Crystal record: Sc3ZrRu4 (C2/m)

This crystal was derived from Hf3ZrRu4 (Pmmm) by rearranging the Zr and Hf atoms into a pattern of space group C2/m, then replacing Hf by Sc.

Our DFT code relaxed the cell in r2SCAN, with our DFT code's soft PAW datasets, plane waves to 500 eV, Gaussian smearing of 0.1 eV. That geometry also served for the hybrid HSE06 (our DFT code). A copy was also relaxed with PBEsol (our DFT code) and the machine-learned potential MACE-MPA-0.

Computing times, on virtual CPUs of a shared AMD EPYC server
Method | k-points | One run
r2SCAN (our DFT code) | 6×6×6 | 92 s on 2 CPUs
r2SCAN (VASP) | 6×6×6 | not given
PBEsol (our DFT code) | 6×6×6 | 2.7 min on 1 CPU
HSE06 (our DFT code) | 6×6×6 | 88 s on 16 CPUs
HSEsol (our DFT code) | 6×6×6 | 78 s on 16 CPUs
MACE-MPA-0 | n/a | under 1 s on 1 CPU
One run is the wall time to compute the 16-atom cell from scratch, at fixed geometry with those k-points, plus any analysis of its bands, orbitals and charges, which differs between methods.

HSE06 tends to make a metal's bands too wide and its moments too large, so a GGA is often nearer to measurement. The density of states is a broadened average over interpolated bands, and can be 20% or more from the value at the Fermi level itself.

data_Sc3ZrRu4
_symmetry_space_group_name_H-M 'C2/m'
_symmetry_Int_Tables_number 12
_cell_length_a 9.07
_cell_length_b 6.421
_cell_length_c 10.141
_cell_angle_alpha 90
_cell_angle_beta 116.56
_cell_angle_gamma 90
loop_
_atom_site_label
_atom_site_fract_x
_atom_site_fract_y
_atom_site_fract_z
Zr1 0.5634 0 0.3724
Sc1 0.0594 0 0.3728
Ru1 0.4382 0.2484 0.1262
Ru2 0.3134 0.2483 0.3763
Sc2 0.1851 0 0.1242
Sc3 0.6878 0 0.1213

Property | r2SCAN | HSE06 | PBEsol | MACE-MPA-0
Formation energy (eV/atom) | −0.656 | n/a | −0.568 | −0.598
Volume per atom (Å³) | 16.51 | n/a | 16.10 | 16.86
Bulk modulus (GPa) | n/a | n/a | 168 | 149
Density of states within 0.4 eV of E_F (states/eV per atom) | 0.68 | 0.46 | 0.73 | n/a
Shear modulus (GPa) | n/a | n/a | 70 | 67
Debye temperature from elasticity (K) | n/a | n/a | 388 | 383
Highest phonon at Γ (cm⁻¹) | n/a | n/a | 267 | 239

It has no band gap in r2SCAN. It has none in HSE06 or HSEsol either.

At 0 K, PBEsol finds no imaginary vibration at the zone centre.